Computed properties of NbCu2Al6 (Fmmm)

This crystal was built from MoRu2Al6 (Fmmm; itself made from RuAl2 by substitution) by replacing Mo by Nb, then replacing Ru by Cu.

Structure relaxed by PBEsol in the program VASP. Relaxed separately: the machine-learned potential MACE-MPA-0 and r2SCAN (VASP).

Computing times, on virtual CPUs of a shared AMD EPYC server
Method | k-points | One run
PBEsol (VASP) | 9×9×9 | 2.2 min on 8 CPUs
r2SCAN (VASP) | 9×9×9 | 2.8 min on 16 CPUs
MACE-MPA-0 | n/a | 1.1 s on 1 CPU
One run is the wall time to compute the 9-atom cell from scratch, at fixed geometry with those k-points, plus any analysis of its bands, orbitals and charges, which differs between methods.

The density of states is a broadened average over interpolated bands, and can be 20% or more from the value at the Fermi level itself.

The crystal is orthorhombic (Fmmm). Its primitive cell in POSCAR format:
NbCu2Al6
1.0
-4.3559 0 0
2.1779 4.6132 0
2.1779 0 -6.6482
Al Nb Cu
6 1 2
Direct
0.5327 0.7069 0.3585
0.8258 0.2931 0.3585
0.1742 0.7069 0.6415
0.4673 0.2931 0.6415
0.8215 0.643 0
0.1785 0.357 0
0.5 0 0
0.1495 0 0.2991
0.8505 0 0.7009

At 0 K, MACE-MPA-0 finds it unstable, with imaginary vibration at the zone centre (down to 36i cm⁻¹).

Property | Method and value
Formation energy (eV/atom) | PBEsol gives −0.169, MACE-MPA-0 gives −0.155
Volume per atom (Å³) | PBEsol gives 14.84, MACE-MPA-0 gives 14.98, r2SCAN gives 14.82
Density of states at E_F (states/eV per atom) | PBEsol gives 0.41, r2SCAN gives 0.34

It has no band gap in PBEsol.